Computed properties of RhNi2Mg3 (P4/mmm)

RhNi2Mg3 was built from RhNi2Zn3 (P4/mmm) by replacing Zn by Mg.

The geometry is from r2SCAN (our DFT code, 500 eV cutoff) under symmetry constraints. Values from the hybrid HSE06 (our DFT code), PBEsol (our DFT code) and the machine-learned potential MACE-MPA-0 follow a separate relaxation.

Computing times, on virtual CPUs of a shared AMD EPYC server
Method | k-points | One run
r2SCAN (our DFT code) | 13×13×4 | 41 s on 1 CPU
PBEsol (our DFT code) | 13×13×4 | 32 s on 1 CPU
r2SCAN+rVV10 (our DFT code) | 13×13×4 | 27 s on 1 CPU
TM (VASP) | 13×13×4 | not given
HSE06 (our DFT code) | 11×11×3 | 31 s on 4 CPUs
MACE-MPA-0 | n/a | under 1 s on 1 CPU
PBEsol+DMFT (w2dynamics) | 16×16×6 | not given
One run is the wall time to compute the 6-atom cell from scratch, at fixed geometry with those k-points, plus any analysis of its bands, orbitals and charges, which differs between methods. DMFT's k-points and times are for primitive cells, which can have fewer atoms, and one run covers its bands and all the iterations of its loop.

The properties listed below are for a state with no moment on Ni. HSE06 tends to make a metal's bands too wide and its moments too large, so a GGA is often nearer to measurement. The density of states is a broadened average over interpolated bands, and can be 20% or more from the value at the Fermi level itself.

Property | r2SCAN | HSE06 | PBEsol | MACE-MPA-0
Formation energy (eV/atom) | −0.231 | −0.342 | −0.213 | −0.266
Volume per atom (Å³) | 14.06 | 14.08 | 13.98 | 14.57
Bulk modulus (GPa) | n/a | n/a | 107 | 91
Density of states at E_F (states/eV per atom) | 0.37 | 0.24 | 0.39 | n/a
Shear modulus (GPa) | n/a | n/a | 50 | 45
Highest phonon at Γ (cm⁻¹) | 332 | 324 | 330 | 284

It has no band gap in r2SCAN. It has none in HSE06 either. Dynamical mean-field theory (PBEsol+DMFT in w2dynamics; U = 8.5 eV and J = 0.93 eV on Ni d; U = 4.5 eV and J = 0.67 eV on Rh d) describes the paramagnet at 600 K. Such results depend on U and J. The paramagnet is a Fermi liquid. It has a mass enhancement of 1.2 and no large unscreened d moment.

At 0 K, r2SCAN finds no imaginary vibration at the zone centre.

The crystal is tetragonal (P4/mmm). Its primitive cell in JSON:
{"lattice_angstrom": [[3.0666, 0.0, 0.0], [0.0, 3.0666, 0.0], [0.0, 0.0, 8.9722]], "species": ["Ni", "Ni", "Mg", "Mg", "Mg", "Rh"], "fractional": [[0.0, 0.0, 0.3377], [0.0, 0.0, 0.6623], [0.5, 0.5, 0.5], [0.5, 0.5, 0.168], [0.5, 0.5, 0.832], [0.0, 0.0, 0.0]]}